Relaxed structures: RbAlO2

In RbAlO2, every Rb atom was replaced by Na, K, Cs or Tl. Each began in the structure of RbAlO2, and the atoms and the lattice relaxed within its symmetry.

RbAlO2 (Fd-3m), unstable to distortion according to a learned potential, relaxed in PBE (Quantum ESPRESSO):
{"group": "Fd-3m", "origin": 2, "cell": {"a": 8.126}, "sites": [["Al", "8b", 0.125, 0.125, 0.625], ["O", "16d", 0, 0, 0.5], ["Rb", "8a", 0.125, 0.125, 0.125]]}

NaAlO2 (Fd-3m), unstable to distortion according to a learned potential, relaxed in PBE (Quantum ESPRESSO):
{"group": "Fd-3m", "origin": 2, "cell": {"a": 8.023}, "sites": [["Al", "8b", 0.125, 0.125, 0.625], ["Na", "8a", 0.125, 0.125, 0.125], ["O", "16d", 0, 0, 0.5]]}

KAlO2 (Fd-3m), unstable to distortion according to a learned potential, relaxed in PBE (Quantum ESPRESSO):
{"group": "Fd-3m", "origin": 2, "cell": {"a": 8.075}, "sites": [["Al", "8b", 0.125, 0.125, 0.625], ["K", "8a", 0.125, 0.125, 0.125], ["O", "16d", 0, 0, 0.5]]}

TlAlO2 (Fd-3m), unstable to distortion according to a learned potential, relaxed in PBE (Quantum ESPRESSO):
{"group": "Fd-3m", "origin": 2, "cell": {"a": 8.096}, "sites": [["Al", "8b", 0.125, 0.125, 0.625], ["O", "16d", 0, 0, 0.5], ["Tl", "8a", 0.125, 0.125, 0.125]]}

KAlO2 (Fd-3m), held on the lattice of RbAlO2, relaxed in PBE (Quantum ESPRESSO):
{"group": "Fd-3m", "origin": 2, "cell": {"a": 8.126}, "sites": [["Al", "8b", 0.125, 0.125, 0.625], ["K", "8a", 0.125, 0.125, 0.125], ["O", "16d", 0, 0, 0.5]]}
